Relaxed structures: HfNbTi2Si4

Hydrostatic pressure was applied to HfNbTi2Si4. The atoms and the lattice relaxed at each pressure.

HfNbTi2Si4 (Pmmm), unstable to distortion according to a learned potential, relaxed in r2SCAN (VASP):
{"group": "Pmmm", "cell": {"a": 3.648, "b": 4.514, "c": 7.558}, "sites": [["Hf", "1e", 0, 0.5, 0], ["Nb", "1b", 0.5, 0, 0], ["Si", "2q", 0, 0, 0.2578], ["Si", "2t", 0.5, 0.5, 0.2609], ["Ti", "1d", 0.5, 0, 0.5], ["Ti", "1g", 0, 0.5, 0.5]]}

HfNbTi2Si4 (Pmmm), at 2.5 GPa, relaxed in r2SCAN (VASP):
{"group": "Pmmm", "cell": {"a": 3.629, "b": 4.454, "c": 7.552}, "sites": [["Hf", "1e", 0, 0.5, 0], ["Nb", "1b", 0.5, 0, 0], ["Si", "2q", 0, 0, 0.2583], ["Si", "2t", 0.5, 0.5, 0.2611], ["Ti", "1d", 0.5, 0, 0.5], ["Ti", "1g", 0, 0.5, 0.5]]}

HfNbTi2Si4 (Pmmm), at 2.5 GPa, relaxed in PBEsol (GPAW):
{"group": "Pmmm", "cell": {"a": 3.612, "b": 4.402, "c": 7.552}, "sites": [["Hf", "1e", 0, 0.5, 0], ["Nb", "1b", 0.5, 0, 0], ["Si", "2q", 0, 0, 0.2589], ["Si", "2t", 0.5, 0.5, 0.2617], ["Ti", "1d", 0.5, 0, 0.5], ["Ti", "1g", 0, 0.5, 0.5]]}

HfNbTi2Si4 (Pmmm), at 5 GPa, relaxed in r2SCAN (VASP):
{"group": "Pmmm", "cell": {"a": 3.611, "b": 4.407, "c": 7.539}, "sites": [["Hf", "1e", 0, 0.5, 0], ["Nb", "1b", 0.5, 0, 0], ["Si", "2q", 0, 0, 0.2587], ["Si", "2t", 0.5, 0.5, 0.2612], ["Ti", "1d", 0.5, 0, 0.5], ["Ti", "1g", 0, 0.5, 0.5]]}

HfNbTi2Si4 (Pmmm), at 5 GPa, relaxed in PBEsol (GPAW):
{"group": "Pmmm", "cell": {"a": 3.597, "b": 4.36, "c": 7.534}, "sites": [["Hf", "1e", 0, 0.5, 0], ["Nb", "1b", 0.5, 0, 0], ["Si", "2q", 0, 0, 0.2592], ["Si", "2t", 0.5, 0.5, 0.2618], ["Ti", "1d", 0.5, 0, 0.5], ["Ti", "1g", 0, 0.5, 0.5]]}

HfNbTi2Si4 (Pmmm), at 7.5 GPa, relaxed in r2SCAN (VASP):
{"group": "Pmmm", "cell": {"a": 3.595, "b": 4.366, "c": 7.525}, "sites": [["Hf", "1e", 0, 0.5, 0], ["Nb", "1b", 0.5, 0, 0], ["Si", "2q", 0, 0, 0.259], ["Si", "2t", 0.5, 0.5, 0.2613], ["Ti", "1d", 0.5, 0, 0.5], ["Ti", "1g", 0, 0.5, 0.5]]}

HfNbTi2Si4 (Pmmm), at 7.5 GPa, relaxed in PBEsol (GPAW):
{"group": "Pmmm", "cell": {"a": 3.582, "b": 4.322, "c": 7.517}, "sites": [["Hf", "1e", 0, 0.5, 0], ["Nb", "1b", 0.5, 0, 0], ["Si", "2q", 0, 0, 0.2594], ["Si", "2t", 0.5, 0.5, 0.2619], ["Ti", "1d", 0.5, 0, 0.5], ["Ti", "1g", 0, 0.5, 0.5]]}

HfNbTi2Si4 (Pmmm), at 10 GPa, relaxed in r2SCAN (VASP):
{"group": "Pmmm", "cell": {"a": 3.581, "b": 4.328, "c": 7.509}, "sites": [["Hf", "1e", 0, 0.5, 0], ["Nb", "1b", 0.5, 0, 0], ["Si", "2q", 0, 0, 0.2592], ["Si", "2t", 0.5, 0.5, 0.2614], ["Ti", "1d", 0.5, 0, 0.5], ["Ti", "1g", 0, 0.5, 0.5]]}

HfNbTi2Si4 (Pmmm), at 10 GPa, relaxed in PBEsol (GPAW):
{"group": "Pmmm", "cell": {"a": 3.568, "b": 4.288, "c": 7.501}, "sites": [["Hf", "1e", 0, 0.5, 0], ["Nb", "1b", 0.5, 0, 0], ["Si", "2q", 0, 0, 0.2596], ["Si", "2t", 0.5, 0.5, 0.2619], ["Ti", "1d", 0.5, 0, 0.5], ["Ti", "1g", 0, 0.5, 0.5]]}
